Relaxed structures: MgHg3SeTe3

In MgHg3SeTe3, one Te atom in 12 (next to 1 Hg and 3 Mg) was replaced by S or As. All runs used one cell of 32 atoms, in which the atoms and the lattice relaxed.

MgHg3SeTe3 (R3m), relaxed in SOGGA (VASP):
{"group": "R3m", "cell": {"a": 4.52, "c": 44.047}, "sites": [["Hg", "3a", 0, 0, 0.0005], ["Hg", "3a", 0, 0, 0.4972], ["Hg", "3a", 0, 0, 0.7536], ["Mg", "3a", 0, 0, 0.2493], ["Se", "3a", 0, 0, 0.4371], ["Te", "3a", 0, 0, 0.1861], ["Te", "3a", 0, 0, 0.6896], ["Te", "3a", 0, 0, 0.9367]]}

MgHg3SeTe3 (R3m), relaxed in r2SCAN+D3(BJ)+SOC (our DFT code):
{"group": "R3m", "cell": {"a": 4.532, "c": 44.113}, "sites": [["Hg", "3a", 0, 0, 0.2463], ["Hg", "3a", 0, 0, 0.5028], ["Hg", "3a", 0, 0, 0.9997], ["Mg", "3a", 0, 0, 0.7505], ["Se", "3a", 0, 0, 0.5629], ["Te", "3a", 0, 0, 0.0637], ["Te", "3a", 0, 0, 0.3104], ["Te", "3a", 0, 0, 0.8137]]}

MgHg3SeTe3 (R3m), relaxed in LDA (CP2K):
{"group": "R3m", "cell": {"a": 4.508, "c": 43.927}, "sites": [["Hg", "3a", 0, 0, 0.0006], ["Hg", "3a", 0, 0, 0.4968], ["Hg", "3a", 0, 0, 0.7538], ["Mg", "3a", 0, 0, 0.2493], ["Se", "3a", 0, 0, 0.437], ["Te", "3a", 0, 0, 0.1859], ["Te", "3a", 0, 0, 0.6897], ["Te", "3a", 0, 0, 0.9368]]}

S substituting for Te (next to 1 Hg and 3 Mg) in MgHg3SeTe3 (R3m), 1 in 12, relaxed in r2SCAN (our DFT code):
{"group": "R3m", "cell": {"a": 9.076, "c": 44.155}, "sites": [["Hg", "3a", 0, 0, 0.0019], ["Hg", "3a", 0, 0, 0.2466], ["Hg", "3a", 0, 0, 0.4987], ["Hg", "9b", 0.0001, 0.5001, 0.5031], ["Hg", "9b", 0.0009, 0.5005, 0.0014], ["Hg", "9b", 0.0037, 0.5018, 0.2468], ["Mg", "3a", 0, 0, 0.75], ["Mg", "9b", 0.0314, 0.5157, 0.7481], ["S", "3a", 0, 0, 0.0638], ["Se", "3a", 0, 0, 0.5607], ["Se", "9b", 0.0003, 0.5002, 0.5633], ["Te", "3a", 0, 0, 0.311], ["Te", "3a", 0, 0, 0.8134], ["Te", "9b", 0.0046, 0.5023, 0.0652], ["Te", "9b", 0.0059, 0.5029, 0.8118], ["Te", "9b", 0.1669, 0.3337, 0.645]]}

S substituting for Te (next to 1 Hg and 3 Mg) in MgHg3SeTe3 (R3m), 1 in 12, relaxed in PBEsol (our DFT code):
{"group": "R3m", "cell": {"a": 9.009, "c": 43.753}, "sites": [["Hg", "3a", 0, 0, 0.0023], ["Hg", "3a", 0, 0, 0.2468], ["Hg", "3a", 0, 0, 0.4994], ["Hg", "9b", 0.0002, 0.5001, 0.0011], ["Hg", "9b", 0.0025, 0.5013, 0.2468], ["Hg", "9b", 0.1668, 0.3335, 0.8363], ["Mg", "3a", 0, 0, 0.7499], ["Mg", "9b", 0.0314, 0.5157, 0.7481], ["S", "3a", 0, 0, 0.0632], ["Se", "3a", 0, 0, 0.5611], ["Se", "9b", 0.0001, 0.5001, 0.5633], ["Te", "3a", 0, 0, 0.3111], ["Te", "3a", 0, 0, 0.8137], ["Te", "9b", 0.0051, 0.5025, 0.812], ["Te", "9b", 0.0054, 0.5027, 0.065], ["Te", "9b", 0.1672, 0.3344, 0.645]]}

S substituting for Te (next to 1 Hg and 3 Mg) in MgHg3SeTe3 (R3m), 1 in 12, relaxed in SOGGA (VASP):
{"group": "R3m", "cell": {"a": 8.983, "c": 43.603}, "sites": [["Hg", "3a", 0, 0, 0.5009], ["Hg", "3a", 0, 0, 0.7533], ["Hg", "3a", 0, 0, 0.9981], ["Hg", "9b", 0, 0.5, 0.497], ["Hg", "9b", 0.1669, 0.3338, 0.3322], ["Hg", "9b", 0.1682, 0.3364, 0.0865], ["Mg", "3a", 0, 0, 0.2502], ["Mg", "9b", 0.1829, 0.3657, 0.5853], ["S", "3a", 0, 0, 0.9372], ["Se", "3a", 0, 0, 0.4391], ["Se", "9b", 0.1668, 0.3336, 0.7699], ["Te", "3a", 0, 0, 0.1863], ["Te", "3a", 0, 0, 0.6889], ["Te", "9b", 0.0006, 0.5003, 0.6884], ["Te", "9b", 0.1694, 0.3388, 0.5213], ["Te", "9b", 0.1697, 0.3393, 0.2683]]}

S substituting for Te (next to 1 Hg and 3 Mg) in MgHg3SeTe3 (R3m), 1 in 12, relaxed in r2SCAN+D3(BJ)+SOC (our DFT code):
{"group": "R3m", "cell": {"a": 8.999, "c": 43.739}, "sites": [["Hg", "3a", 0, 0, 0.5015], ["Hg", "3a", 0, 0, 0.7536], ["Hg", "3a", 0, 0, 0.9982], ["Hg", "9b", 0.1668, 0.3336, 0.83], ["Hg", "9b", 0.1672, 0.3345, 0.332], ["Hg", "9b", 0.1689, 0.3377, 0.0866], ["Mg", "3a", 0, 0, 0.2501], ["Mg", "9b", 0.1825, 0.365, 0.5853], ["S", "3a", 0, 0, 0.9365], ["Se", "3a", 0, 0, 0.4394], ["Se", "9b", 0.167, 0.3339, 0.7698], ["Te", "3a", 0, 0, 0.1864], ["Te", "3a", 0, 0, 0.6891], ["Te", "9b", 0.0003, 0.5002, 0.6884], ["Te", "9b", 0.1692, 0.3385, 0.2681], ["Te", "9b", 0.1698, 0.3396, 0.5214]]}

S substituting for Te (next to 1 Hg and 3 Mg) in MgHg3SeTe3 (R3m), 1 in 12, relaxed in LDA (CP2K):
{"group": "R3m", "cell": {"a": 8.959, "c": 43.538}, "sites": [["Hg", "3a", 0, 0, 0.0043], ["Hg", "3a", 0, 0, 0.2466], ["Hg", "3a", 0, 0, 0.5007], ["Hg", "9b", 0.0006, 0.5003, 0.2465], ["Hg", "9b", 0.1668, 0.3336, 0.8364], ["Hg", "9b", 0.1675, 0.335, 0.3335], ["Mg", "3a", 0, 0, 0.7499], ["Mg", "9b", 0.0283, 0.5142, 0.7484], ["S", "3a", 0, 0, 0.0638], ["Se", "3a", 0, 0, 0.5619], ["Se", "9b", 0.1668, 0.3336, 0.8965], ["Te", "3a", 0, 0, 0.3109], ["Te", "3a", 0, 0, 0.8138], ["Te", "9b", 0.0038, 0.5019, 0.8124], ["Te", "9b", 0.0041, 0.5021, 0.0642], ["Te", "9b", 0.169, 0.3379, 0.6447]]}

As substituting for Te (next to 1 Hg and 3 Mg) in MgHg3SeTe3 (R3m), 1 in 12, relaxed in r2SCAN (our DFT code):
{"group": "R3m", "cell": {"a": 9.054, "c": 44.542}, "sites": [["As", "3a", 0, 0, 0.0696], ["Hg", "3a", 0, 0, 0.0131], ["Hg", "3a", 0, 0, 0.2477], ["Hg", "3a", 0, 0, 0.5049], ["Hg", "9b", 0.1684, 0.3368, 0.8351], ["Hg", "9b", 0.1691, 0.3382, 0.5804], ["Hg", "9b", 0.1718, 0.3435, 0.3322], ["Mg", "3a", 0, 0, 0.7489], ["Mg", "9b", 0.014, 0.507, 0.7481], ["Se", "3a", 0, 0, 0.5642], ["Se", "9b", 0.1673, 0.3345, 0.895], ["Te", "3a", 0, 0, 0.3108], ["Te", "3a", 0, 0, 0.8124], ["Te", "9b", 0.0018, 0.5009, 0.0625], ["Te", "9b", 0.1689, 0.3378, 0.1455], ["Te", "9b", 0.1745, 0.3491, 0.6441]]}

As substituting for Te (next to 1 Hg and 3 Mg) in MgHg3SeTe3 (R3m), 1 in 12, relaxed in PBEsol (our DFT code):
{"group": "R3m", "cell": {"a": 8.989, "c": 44.147}, "sites": [["As", "3a", 0, 0, 0.0689], ["Hg", "3a", 0, 0, 0.0119], ["Hg", "3a", 0, 0, 0.2474], ["Hg", "3a", 0, 0, 0.5045], ["Hg", "9b", 0.1682, 0.3364, 0.8354], ["Hg", "9b", 0.1685, 0.3369, 0.5804], ["Hg", "9b", 0.171, 0.342, 0.3321], ["Mg", "3a", 0, 0, 0.7491], ["Mg", "9b", 0.0142, 0.5071, 0.7481], ["Se", "3a", 0, 0, 0.564], ["Se", "9b", 0.1671, 0.3342, 0.8953], ["Te", "3a", 0, 0, 0.3107], ["Te", "3a", 0, 0, 0.8129], ["Te", "9b", 0.0021, 0.501, 0.0624], ["Te", "9b", 0.1685, 0.3371, 0.1458], ["Te", "9b", 0.1742, 0.3485, 0.6441]]}

As substituting for Te (next to 1 Hg and 3 Mg) in MgHg3SeTe3 (R3m), 1 in 12, relaxed in SOGGA (VASP):
{"group": "R3m", "cell": {"a": 8.959, "c": 44.017}, "sites": [["As", "3a", 0, 0, 0.0693], ["Hg", "3a", 0, 0, 0.0122], ["Hg", "3a", 0, 0, 0.2474], ["Hg", "3a", 0, 0, 0.5051], ["Hg", "9b", 0.1684, 0.3368, 0.8352], ["Hg", "9b", 0.169, 0.3381, 0.5804], ["Hg", "9b", 0.1711, 0.3423, 0.3319], ["Mg", "3a", 0, 0, 0.7492], ["Mg", "9b", 0.0134, 0.5067, 0.7482], ["Se", "3a", 0, 0, 0.5646], ["Se", "9b", 0.1672, 0.3344, 0.8952], ["Te", "3a", 0, 0, 0.3106], ["Te", "3a", 0, 0, 0.8129], ["Te", "9b", 0.002, 0.501, 0.0621], ["Te", "9b", 0.1691, 0.3382, 0.1458], ["Te", "9b", 0.1749, 0.3497, 0.6442]]}

As substituting for Te (next to 1 Hg and 3 Mg) in MgHg3SeTe3 (R3m), 1 in 12, relaxed in r2SCAN+D3(BJ)+SOC (our DFT code):
{"group": "R3m", "cell": {"a": 8.986, "c": 44.043}, "sites": [["As", "3a", 0, 0, 0.0698], ["Hg", "3a", 0, 0, 0.0129], ["Hg", "3a", 0, 0, 0.2477], ["Hg", "3a", 0, 0, 0.5052], ["Hg", "9b", 0.1686, 0.3373, 0.8349], ["Hg", "9b", 0.1694, 0.3387, 0.5803], ["Hg", "9b", 0.1718, 0.3436, 0.332], ["Mg", "3a", 0, 0, 0.7489], ["Mg", "9b", 0.0143, 0.5072, 0.7479], ["Se", "3a", 0, 0, 0.5646], ["Se", "9b", 0.1673, 0.3347, 0.8951], ["Te", "3a", 0, 0, 0.3109], ["Te", "3a", 0, 0, 0.8126], ["Te", "9b", 0.0021, 0.501, 0.0625], ["Te", "9b", 0.1693, 0.3386, 0.1456], ["Te", "9b", 0.1748, 0.3497, 0.6442]]}

As substituting for Te (next to 1 Hg and 3 Mg) in MgHg3SeTe3 (R3m), 1 in 12, relaxed in LDA (CP2K):
{"group": "R3m", "cell": {"a": 8.938, "c": 43.895}, "sites": [["As", "3a", 0, 0, 0.9309], ["Hg", "3a", 0, 0, 0.4949], ["Hg", "3a", 0, 0, 0.753], ["Hg", "3a", 0, 0, 0.9882], ["Hg", "9b", 0.0035, 0.5018, 0.4977], ["Hg", "9b", 0.0039, 0.502, 0.7532], ["Hg", "9b", 0.0086, 0.5043, 0.0015], ["Mg", "3a", 0, 0, 0.2506], ["Mg", "9b", 0.1739, 0.3478, 0.5852], ["Se", "3a", 0, 0, 0.4355], ["Se", "9b", 0.001, 0.5005, 0.4379], ["Te", "3a", 0, 0, 0.1868], ["Te", "3a", 0, 0, 0.6895], ["Te", "9b", 0.0045, 0.5022, 0.1873], ["Te", "9b", 0.0159, 0.5079, 0.6893], ["Te", "9b", 0.1676, 0.3352, 0.2712]]}
